Cubic Tl2NaSmCl6 from first principles

Tl2NaSmCl6 was modelled from Cs2NaSmCl6 (Fm-3m) by replacing Cs by Tl.

How was it computed?
VASP relaxed the cell in PBEsol, with PBE PAW potentials (Na_pv, Cl, Sm, Tl_d), a 500 eV cutoff, Gaussian smearing of 0.1 eV. A copy was also relaxed with the machine-learned potential PET-OMat-S.

Computing times, on virtual CPUs of a shared Intel Xeon server
Method | k-points | One run
PBEsol (VASP) | 5×5×5 | 2.5 min on 6 CPUs
r2SCAN (VASP) | 5×5×5 | 3.9 min on 8 CPUs
SCAN+rVV10 (VASP) | 5×5×5 | 3.2 min on 12 CPUs
PET-OMat-S | n/a | under 1 s on 1 CPU
One run is the wall time to compute the 10-atom cell from scratch, at fixed geometry with those k-points, plus any analysis of its bands, orbitals and charges, which differs between methods.

A machine-learned potential finds that this structure, once disturbed, distorts and gains at least 45 meV per atom. PBEsol often misses the gap of magnetic compounds like this one. PBEsol: Without U the 4f levels lie too near the Fermi level. The density of states is a broadened average over interpolated bands, and can be 20% or more from the value at the Fermi level itself. The spins were started parallel, and another order may lie lower. The k-mesh alone can make changes of about 3% in the density of states, so its trend here is hardly resolved.

Where are the atoms?
data_Tl2NaSmCl6
_symmetry_space_group_name_H-M 'Fm-3m'
_symmetry_Int_Tables_number 225
_cell_length_a 10.55
_cell_length_b 10.55
_cell_length_c 10.55
_cell_angle_alpha 90
_cell_angle_beta 90
_cell_angle_gamma 90
loop_
_atom_site_label
_atom_site_fract_x
_atom_site_fract_y
_atom_site_fract_z
Na1 0 0 0
Cl1 0 0 0.2501
Tl1 0.25 0.25 0.25
Sm1 0 0 0.5

What does the calculation predict?
Formation energy (eV/atom): PBEsol gives −1.550, PET-OMat-S gives −1.844
Spin moment per atom (μB): PBEsol gives 0.50
Volume per atom (Å³): PBEsol gives 29.36, PET-OMat-S gives 31.73
Density of states at E_F (states/eV per atom): PBEsol gives 1.11

It has no band gap in PBEsol, and the states at the Fermi level are mainly Sm f. r2SCAN in the program VASP disagrees on the density of states at E_F, giving 0.83 states/eV per atom. The hybrid HSE06 in the program VASP has no result, as it failed a test of convergence.

What is known of its stability?
At 0 K, PBEsol finds it unstable, with imaginary vibration at the zone centre (down to 71i cm⁻¹).